Relaxed structures: W2MoS3Se3

A uniaxial stress strained a sheet of W2MoS3Se3 in its plane, at right angles to a shortest lattice vector. Positive strain is tensile. The atoms and the rest of the lattice relaxed, so that the only stress is the imposed one.

A sheet of W2MoS3Se3, relaxed in r2SCAN (VASP):
9
Lattice="8.4331 -1.6259 0 0 3.2517 0 0 0 16.4286" pbc="T T F"
Se 4.681 1.626 6.51
S 1.843 0 6.649
S 7.506 0 6.698
W 3.69 0 8.181
Mo 0.953 1.626 8.206
W 6.575 1.626 8.212
S 1.871 0 9.736
Se 7.515 0 9.912
Se 4.648 1.626 9.864

A sheet of W2MoS3Se3, +1.2% uniaxial strain in its plane, at right angles to a shortest lattice vector, relaxed in r2SCAN (VASP):
9
Lattice="8.5355 -1.6218 0 0 3.2435 0 0 0 16.4286" pbc="T T F"
Se 4.738 1.622 6.517
S 1.868 0 6.653
S 7.599 0 6.703
W 3.728 0 8.182
Mo 0.964 1.622 8.206
W 6.653 1.622 8.212
S 1.895 0 9.732
Se 7.608 0 9.906
Se 4.706 1.622 9.857

A sheet of W2MoS3Se3, +2.4% uniaxial strain in its plane, at right angles to a shortest lattice vector, relaxed in r2SCAN (VASP):
9
Lattice="8.6367 -1.6177 0 0 3.2355 0 0 0 16.4286" pbc="T T F"
Se 4.795 1.618 6.524
S 1.892 0 6.657
S 7.691 0 6.707
W 3.767 0 8.182
Mo 0.975 1.618 8.206
W 6.73 1.618 8.212
S 1.919 0 9.728
Se 7.699 0 9.9
Se 4.763 1.618 9.85

A sheet of W2MoS3Se3, +3.6% uniaxial strain in its plane, at right angles to a shortest lattice vector, relaxed in r2SCAN (VASP):
9
Lattice="8.738 -1.614 0 0 3.2279 0 0 0 16.4286" pbc="T T F"
Se 4.851 1.614 6.531
S 1.917 0 6.661
S 7.782 0 6.712
W 3.805 0 8.182
Mo 0.986 1.614 8.205
W 6.807 1.614 8.212
S 1.943 0 9.725
Se 4.82 1.614 9.844
Se 7.791 0 9.895

A sheet of W2MoS3Se3, +3.6% uniaxial strain in its plane, at right angles to a shortest lattice vector, relaxed in PBEsol (GPAW):
9
Lattice="8.6168 -1.594 0 0 3.1881 0 0 0 16.4286" pbc="T T F"
Se 4.786 1.594 6.521
S 1.888 0 6.657
S 7.676 0 6.702
W 3.756 0 8.184
Mo 0.968 1.594 8.205
W 6.71 1.594 8.21
S 1.912 0 9.73
Se 7.685 0 9.901
Se 4.756 1.594 9.856

A sheet of W2MoS3Se3, +3.6% uniaxial strain in its plane, at right angles to a shortest lattice vector, other dimensions held, relaxed in r2SCAN (VASP):
9
Lattice="8.738 -1.626 0 0 3.2519 0 0 0 16.4286" pbc="T T F"
Se 4.85 1.626 6.535
S 1.916 0 6.664
S 7.782 0 6.716
W 3.805 0 8.182
Mo 0.988 1.626 8.206
W 6.81 1.626 8.212
S 1.942 0 9.721
Se 4.819 1.626 9.839
Se 7.79 0 9.891

A sheet of W2MoS3Se3, +3.6% uniaxial strain in its plane, at right angles to a shortest lattice vector, other dimensions held, relaxed in PBEsol (GPAW):
9
Lattice="8.6168 -1.604 0 0 3.208 0 0 0 16.4286" pbc="T T F"
Se 4.785 1.604 6.525
S 1.887 0 6.66
S 7.675 0 6.706
W 3.756 0 8.184
Mo 0.969 1.604 8.205
W 6.713 1.604 8.21
S 1.911 0 9.727
Se 7.685 0 9.898
Se 4.755 1.604 9.852
